Relaxed structures: Mg4GaBi

The amount of Pb in Mg4GaBi was varied, by putting it in place of one Bi atom in cells of 42 and 24 atoms. In each cell the atoms and the lattice relaxed.

Pb substituting for Bi in Mg4GaBi (R-3m), 14.3% Pb, relaxed in PBEsol (VASP):
{"group": "R-3", "cell": {"a": 12.355, "c": 23.522}, "sites": [["Bi", "18f", 0.047, 0.8098, 0.667], ["Ga", "3b", 0, 0, 0.5], ["Ga", "18f", 0.0473, 0.8086, 0.1662], ["Mg", "6c", 0, 0, 0.1324], ["Mg", "6c", 0, 0, 0.3871], ["Mg", "18f", 0.0463, 0.8141, 0.0526], ["Mg", "18f", 0.0471, 0.8099, 0.8019], ["Mg", "18f", 0.0474, 0.8088, 0.279], ["Mg", "18f", 0.0485, 0.81, 0.532], ["Pb", "3a", 0, 0, 0]]}

Pb substituting for Bi in Mg4GaBi (R-3m), 25% Pb, relaxed in PBEsol (VASP):
{"group": "R-3m", "cell": {"a": 9.342, "c": 23.433}, "sites": [["Bi", "9d", 0, 0.5, 0.5], ["Ga", "3a", 0, 0, 0], ["Ga", "9e", 0, 0.5, 0], ["Mg", "6c", 0, 0, 0.1132], ["Mg", "6c", 0, 0, 0.3682], ["Mg", "18h", 0.0024, 0.5012, 0.3653], ["Mg", "18h", 0.0091, 0.5045, 0.1144], ["Pb", "3b", 0, 0, 0.5]]}
